Relaxed structures: Ga2PAs

Films of Ga2PAs with (001) faces were cut to different thicknesses. Each has the bulk's composition, and bare surfaces. Indices refer to the conventional cell of the ordered crystal (C2/m). The in-plane lattice was held at the bulk's, and all atoms relaxed.

Ga2PAs (C2/m), relaxed in PBEsol (VASP):
{"group": "C2/m", "cell": {"a": 13.182, "b": 3.914, "c": 6.781, "beta": 99.87}, "sites": [["As", "4i", 0.1625, 0.5, 0.7215], ["Ga", "4i", 0.0943, 0.5, 0.0387], ["Ga", "4i", 0.0944, 0, 0.5245], ["P", "4i", 0.1578, 0, 0.219]]}

The (001) surface of Ga2PAs (C2/m), 6.7 Å film, relaxed in PBEsol (VASP):
8
Lattice="3.9142 0 0 -1.9571 6.5911 0 0 0 19.1639" pbc="T T F"
As 0 4.787 6.972
Ga 1.957 0.354 8.014
Ga 1.957 4.369 8.374
P 0 1.541 8.527
P 1.957 3.887 10.637
Ga 0 1.059 10.79
Ga 0 5.074 11.15
As 1.957 0.641 12.192

The (001) surface of Ga2PAs (C2/m), 13.4 Å film, relaxed in PBEsol (VASP):
16
Lattice="3.9142 0 0 -1.9571 6.5911 0 0 0 25.8447" pbc="T T F"
Ga 1.957 0.332 7.447
P 0 1.674 7.573
As 0 4.408 7.931
Ga 1.957 4.796 9.373
Ga 0 0.651 9.795
As 1.957 1.309 11.114
P 1.957 3.62 11.415
Ga 0 4.244 12.613
Ga 1.957 0.022 13.232
P 0 0.646 14.43
As 0 2.957 14.731
Ga 1.957 3.614 16.049
Ga 1.957 6.061 16.472
As 0 6.449 17.913
P 1.957 2.592 18.271
Ga 0 3.934 18.398

The (001) surface of Ga2PAs (C2/m), 20.0 Å film, relaxed in PBEsol (VASP):
24
Lattice="3.9142 0 0 -1.9571 6.5911 0 0 0 32.5256" pbc="T T F"
Ga 1.957 0.302 7.444
P 0 1.651 7.573
As 0 4.357 7.919
Ga 1.957 4.763 9.369
Ga 0 0.603 9.792
As 1.957 1.295 11.096
P 1.957 3.6 11.416
Ga 0 4.221 12.628
Ga 1.957 0.007 13.203
P 0 0.652 14.404
As 0 2.959 14.755
Ga 1.957 3.636 16.08
Ga 1.957 6.059 16.446
As 1.957 0.144 17.771
P 1.957 2.451 18.122
Ga 0 3.096 19.322
Ga 0 5.474 19.898
P 1.957 6.094 21.11
As 0 1.808 21.429
Ga 1.957 2.5 22.733
Ga 1.957 4.931 23.156
As 0 5.338 24.607
P 1.957 1.452 24.953
Ga 0 2.801 25.082
